Relaxed structures: La4Y2O9

Biaxial strain was applied to La4Y2O9 in the (0001) plane. Positive strain is tensile. The atoms and the rest of the lattice relaxed, so that the only stress is the imposed one.

La4Y2O9 (R3), relaxed in r2SCAN:
{"group": "R3", "cell": {"a": 6.664, "c": 18.122}, "sites": [["La", "3a", 0, 0, 0.5844], ["La", "9b", 0.0013, 0.3312, 0.0789], ["O", "3a", 0, 0, 0.1225], ["O", "3a", 0, 0, 0.4543], ["O", "3a", 0, 0, 0.7864], ["O", "9b", 0.0014, 0.6593, 0.6665], ["O", "9b", 0.0126, 0.3333, 0.886], ["Y", "3a", 0, 0, 0.2466], ["Y", "3a", 0, 0, 0.9118]]}

La4Y2O9 (R3), -1% biaxial strain in the (0001) plane, relaxed in PBEsol:
{"group": "R3", "cell": {"a": 6.554, "c": 18.095}, "sites": [["La", "3a", 0, 0, 0.5845], ["La", "9b", 0.0011, 0.3314, 0.0789], ["O", "3a", 0, 0, 0.1229], ["O", "3a", 0, 0, 0.4547], ["O", "3a", 0, 0, 0.787], ["O", "9b", 0.0013, 0.659, 0.6664], ["O", "9b", 0.0121, 0.3333, 0.8853], ["Y", "3a", 0, 0, 0.2469], ["Y", "3a", 0, 0, 0.9123]]}

La4Y2O9 (R3), -0.5% biaxial strain in the (0001) plane, relaxed in PBEsol:
{"group": "R3", "cell": {"a": 6.587, "c": 17.986}, "sites": [["La", "3a", 0, 0, 0.4154], ["La", "9b", 0.0032, 0.3353, 0.5879], ["O", "3a", 0, 0, 0.2134], ["O", "3a", 0, 0, 0.5456], ["O", "3a", 0, 0, 0.8774], ["O", "9b", 0, 0.3453, 0.4477], ["O", "9b", 0.0089, 0.6742, 0.6668], ["Y", "3a", 0, 0, 0.0879], ["Y", "3a", 0, 0, 0.7532]]}

La4Y2O9 (R3), +0.5% biaxial strain in the (0001) plane, relaxed in PBEsol:
{"group": "R3", "cell": {"a": 6.653, "c": 17.767}, "sites": [["La", "3a", 0, 0, 0.4151], ["La", "9b", 0.0036, 0.3354, 0.588], ["O", "3a", 0, 0, 0.2142], ["O", "3a", 0, 0, 0.5461], ["O", "3a", 0, 0, 0.8779], ["O", "9b", 0.0001, 0.3452, 0.4472], ["O", "9b", 0.0089, 0.6741, 0.6666], ["Y", "3a", 0, 0, 0.0882], ["Y", "3a", 0, 0, 0.7532]]}

La4Y2O9 (R3), +1% biaxial strain in the (0001) plane, relaxed in PBEsol:
{"group": "R3", "cell": {"a": 6.686, "c": 17.657}, "sites": [["La", "3a", 0, 0, 0.5851], ["La", "9b", 0.0017, 0.3312, 0.0785], ["O", "3a", 0, 0, 0.1218], ["O", "3a", 0, 0, 0.4536], ["O", "3a", 0, 0, 0.7855], ["O", "9b", 0.0015, 0.6593, 0.6669], ["O", "9b", 0.0118, 0.3334, 0.8865], ["Y", "3a", 0, 0, 0.2468], ["Y", "3a", 0, 0, 0.9117]]}

La4Y2O9 (R3), +1% biaxial strain in the (0001) plane, relaxed in r2SCAN:
{"group": "R3", "cell": {"a": 6.73, "c": 17.904}, "sites": [["La", "3a", 0, 0, 0.5847], ["La", "9b", 0.0016, 0.3311, 0.0788], ["O", "3a", 0, 0, 0.122], ["O", "3a", 0, 0, 0.4538], ["O", "3a", 0, 0, 0.7857], ["O", "9b", 0.0015, 0.6594, 0.6667], ["O", "9b", 0.0124, 0.3334, 0.8865], ["Y", "3a", 0, 0, 0.2465], ["Y", "3a", 0, 0, 0.9115]]}

La4Y2O9 (R3), +1% biaxial strain in the (0001) plane, other dimensions held, relaxed in PBEsol:
{"group": "R3", "cell": {"a": 6.686, "c": 17.877}, "sites": [["La", "3a", 0, 0, 0.5845], ["La", "9b", 0.0016, 0.3313, 0.0788], ["O", "3a", 0, 0, 0.122], ["O", "3a", 0, 0, 0.454], ["O", "3a", 0, 0, 0.786], ["O", "9b", 0.0015, 0.6603, 0.6672], ["O", "9b", 0.0122, 0.3334, 0.8861], ["Y", "3a", 0, 0, 0.2461], ["Y", "3a", 0, 0, 0.9112]]}
